Relaxed structures: GeSi3

In GeSi3, one Si atom in 27 (next to 1 Ge and 3 Si) was replaced by Mg, Al or Ga. All runs used one cell of 36 atoms, in which the atoms and the lattice relaxed.

Mg substituting for Si (next to 1 Ge and 3 Si) in GeSi3 (P3m1), 1 in 27, relaxed in LDA (GPAW):
{"group": "R3m", "cell": {"a": 11.547, "c": 19.242}, "sites": [["Ge", "3a", 0, 0, 0.0921], ["Ge", "3a", 0, 0, 0.4243], ["Ge", "3a", 0, 0, 0.757], ["Ge", "18c", 0.0004, 0.3368, 0.7563], ["Mg", "3a", 0, 0, 0.9619], ["Si", "3a", 0, 0, 0.2989], ["Si", "3a", 0, 0, 0.6312], ["Si", "9b", 0.0916, 0.5458, 0.5844], ["Si", "9b", 0.1068, 0.5534, 0.4647], ["Si", "9b", 0.1097, 0.2194, 0.137], ["Si", "9b", 0.1098, 0.5549, 0.9254], ["Si", "9b", 0.1104, 0.5552, 0.134], ["Si", "9b", 0.1107, 0.5554, 0.2569], ["Si", "18c", 0, 0.3334, 0.9649]]}

Al substituting for Si (next to 1 Ge and 3 Si) in GeSi3 (P3m1), 1 in 27, relaxed in LDA (GPAW):
{"group": "R3m", "cell": {"a": 11.536, "c": 19.144}, "sites": [["Al", "3a", 0, 0, 0.964], ["Ge", "3a", 0, 0, 0.0911], ["Ge", "3a", 0, 0, 0.4235], ["Ge", "3a", 0, 0, 0.7566], ["Ge", "18c", 0.0006, 0.335, 0.7559], ["Si", "3a", 0, 0, 0.2979], ["Si", "3a", 0, 0, 0.6309], ["Si", "9b", 0.1058, 0.5529, 0.5882], ["Si", "9b", 0.109, 0.5545, 0.4663], ["Si", "9b", 0.1099, 0.555, 0.9247], ["Si", "9b", 0.1104, 0.5552, 0.1338], ["Si", "9b", 0.1104, 0.5552, 0.257], ["Si", "9b", 0.1105, 0.221, 0.1356], ["Si", "18c", 0.0011, 0.3338, 0.9639]]}

Ga substituting for Si (next to 1 Ge and 3 Si) in GeSi3 (P3m1), 1 in 27, relaxed in LDA (GPAW):
{"group": "R3m", "cell": {"a": 11.526, "c": 19.125}, "sites": [["Ga", "3a", 0, 0, 0.6308], ["Ge", "3a", 0, 0, 0.09], ["Ge", "3a", 0, 0, 0.4233], ["Ge", "3a", 0, 0, 0.7568], ["Ge", "18c", 0.0006, 0.3347, 0.4226], ["Si", "3a", 0, 0, 0.2976], ["Si", "3a", 0, 0, 0.9644], ["Si", "9b", 0.1082, 0.5541, 0.2556], ["Si", "9b", 0.1094, 0.5547, 0.1334], ["Si", "9b", 0.1101, 0.555, 0.591], ["Si", "9b", 0.1104, 0.2209, 0.8018], ["Si", "9b", 0.1105, 0.5552, 0.9237], ["Si", "9b", 0.1105, 0.5552, 0.8005], ["Si", "18c", 0.0011, 0.3336, 0.6306]]}
